Relaxed structures: Pb5SSe4

Films of Pb5SSe4 were cut with (001), (100) or (110) faces. Each has the bulk's composition, and bare surfaces. Indices refer to the conventional cell of the ordered crystal (I4/m). On the cubic axes of the simpler crystal in which S and Se aren't told apart, (001) is of the type {100}, (100) is of the type {310} and (110) is of the type {210}. The in-plane lattice was held at the bulk's, and all atoms relaxed.

The (001) surface of Pb5SSe4 (I4/m), 12.1 Å film, relaxed in r2SCAN (VASP):
40
Lattice="9.7066 0 0 0 9.7066 0 0 0 22.1051" pbc="T T F"
Pb 6.847 0.939 6.519
Se 3.908 1.925 6.502
Pb 0.939 2.859 6.519
Se 7.782 3.908 6.502
Pb 4.853 4.853 6.477
Se 1.925 5.799 6.502
Pb 8.767 6.847 6.519
Se 5.799 7.782 6.502
Pb 2.859 8.767 6.519
S 0 0 6.728
S 4.853 4.853 9.184
Se 6.779 0.947 9.345
Pb 3.908 2.001 9.35
Se 0.947 2.927 9.345
Pb 7.705 3.908 9.35
Pb 2.001 5.799 9.35
Se 8.76 6.779 9.345
Pb 5.799 7.705 9.35
Se 2.927 8.76 9.345
Pb 0 0 9.43
Pb 4.853 4.853 12.675
Pb 6.855 0.946 12.755
Se 3.907 1.926 12.76
Pb 0.946 2.852 12.755
Se 7.781 3.907 12.76
Se 1.926 5.8 12.76
Pb 8.761 6.855 12.755
Se 5.8 7.781 12.76
Pb 2.852 8.761 12.755
S 0 0 12.921
S 4.853 4.853 15.377
Pb 0 0 15.628
Se 6.778 0.946 15.603
Pb 3.914 1.994 15.586
Se 0.946 2.929 15.603
Pb 7.713 3.914 15.586
Pb 1.994 5.793 15.586
Se 8.761 6.778 15.603
Pb 5.793 7.713 15.586
Se 2.929 8.761 15.603

The (001) surface of Pb5SSe4 (I4/m), 12.1 Å film, relaxed in PBEsol (VASP):
40
Lattice="9.5909 0 0 0 9.5909 0 0 0 22.1051" pbc="T T F"
Pb 6.772 0.934 6.616
Se 3.861 1.901 6.553
Pb 0.934 2.819 6.616
Se 7.689 3.861 6.553
Pb 4.795 4.795 6.593
Se 1.901 5.73 6.553
Pb 8.657 6.772 6.616
Se 5.73 7.689 6.553
Pb 2.819 8.657 6.616
S 0 0 6.787
S 4.795 4.795 9.306
Se 6.697 0.935 9.44
Pb 3.855 1.978 9.407
Se 0.935 2.894 9.44
Pb 7.613 3.855 9.407
Pb 1.978 5.736 9.407
Se 8.656 6.697 9.44
Pb 5.736 7.613 9.407
Se 2.894 8.656 9.44
Pb 0 0 9.504
Pb 4.795 4.795 12.601
Pb 6.773 0.94 12.698
Se 3.861 1.902 12.665
Pb 0.94 2.818 12.698
Se 7.689 3.861 12.665
Se 1.902 5.73 12.665
Pb 8.651 6.773 12.698
Se 5.73 7.689 12.665
Pb 2.818 8.651 12.698
S 0 0 12.799
S 4.795 4.795 15.318
Pb 0 0 15.512
Pb 3.861 1.976 15.489
Pb 7.615 3.861 15.489
Pb 1.976 5.73 15.489
Pb 5.73 7.615 15.489
Se 6.697 0.934 15.553
Se 0.934 2.894 15.553
Se 8.657 6.697 15.553
Se 2.894 8.657 15.553

The (100) surface of Pb5SSe4 (I4/m), 9.6 Å film, relaxed in r2SCAN (VASP):
20
Lattice="9.7066 0 0 0 6.1394 0 0 0 21.7477" pbc="T T F"
Se 0.935 0 6.633
Pb 0.849 3.07 6.595
Se 7.865 3.07 7.39
Pb 7.963 0 7.587
Pb 4.988 3.07 8.539
S 4.888 0 8.603
Pb 2.162 0 9.222
Se 2.028 3.07 9.198
Se 8.694 0 10.477
Pb 8.84 3.07 10.463
Pb 5.72 0 11.285
Se 5.866 3.07 11.271
Se 2.826 0 12.55
Pb 2.691 3.07 12.525
S 9.672 3.07 13.144
Pb 9.572 0 13.209
Pb 6.597 3.07 14.161
Se 6.695 0 14.358
Se 3.918 3.07 15.115
Pb 4.004 0 15.153

The (100) surface of Pb5SSe4 (I4/m), 9.6 Å film, relaxed in PBEsol (VASP):
20
Lattice="9.5909 0 0 0 6.0682 0 0 0 21.7477" pbc="T T F"
Se 0.909 0 6.663
Pb 0.824 3.034 6.682
Se 7.723 3.034 7.443
Pb 7.818 0 7.634
S 4.853 0 8.614
Pb 4.918 3.034 8.564
Pb 2.122 0 9.247
Se 1.985 3.034 9.28
Se 8.623 0 10.463
Pb 8.718 3.034 10.462
Pb 5.668 0 11.286
Se 5.763 3.034 11.284
Se 2.81 0 12.467
Pb 2.674 3.034 12.501
S 9.533 3.034 13.134
Pb 9.468 0 13.184
Pb 6.568 3.034 14.114
Se 6.663 0 14.304
Pb 3.971 0 15.066
Se 3.886 3.034 15.085

The (110) surface of Pb5SSe4 (I4/m), 13.6 Å film, relaxed in r2SCAN (VASP):
20
Lattice="7.5188 0.0045 0 -2.5099 5.6029 0 0 0 25.169" pbc="T T F"
Se -0.013 3.358 6.51
Pb 1.208 0.541 6.702
Se 3.599 1.612 7.71
Pb 2.279 4.385 7.793
Pb 6.242 2.796 9.044
S 0.079 0.035 9.178
Pb 2.479 1.111 10.492
Se 1.218 3.909 10.464
Pb 3.844 5.086 11.847
Se 5.042 2.258 11.936
Se 1.222 0.547 13.233
Pb -0.09 3.323 13.322
Pb 3.785 1.695 14.677
Se 2.536 4.5 14.705
S 6.185 2.771 15.991
Pb 0.022 0.01 16.125
Pb 1.475 4.024 17.376
Se 2.665 1.194 17.459
Pb 5.056 2.265 18.467
Se 3.767 5.051 18.659

The (110) surface of Pb5SSe4 (I4/m), 13.6 Å film, relaxed in PBEsol (VASP):
20
Lattice="7.4296 0.0035 0 -2.4807 5.5379 0 0 0 25.169" pbc="T T F"
Se 0.004 3.326 6.569
Pb 1.215 0.544 6.778
Se 3.602 1.613 7.788
Pb 2.281 4.347 7.883
Pb 6.166 2.762 9.092
S 0.054 0.024 9.212
Pb 2.457 1.1 10.533
Se 1.214 3.868 10.534
Pb 3.785 5.02 11.849
Se 4.966 2.224 11.92
Se 1.223 0.548 13.249
Pb -0.077 3.29 13.32
Pb 3.733 1.672 14.636
Se 2.494 4.442 14.635
S 6.136 2.748 15.957
Pb 0.023 0.01 16.077
Pb 1.427 3.964 17.286
Se 2.588 1.159 17.381
Pb 4.974 2.228 18.391
Se 3.705 4.984 18.6
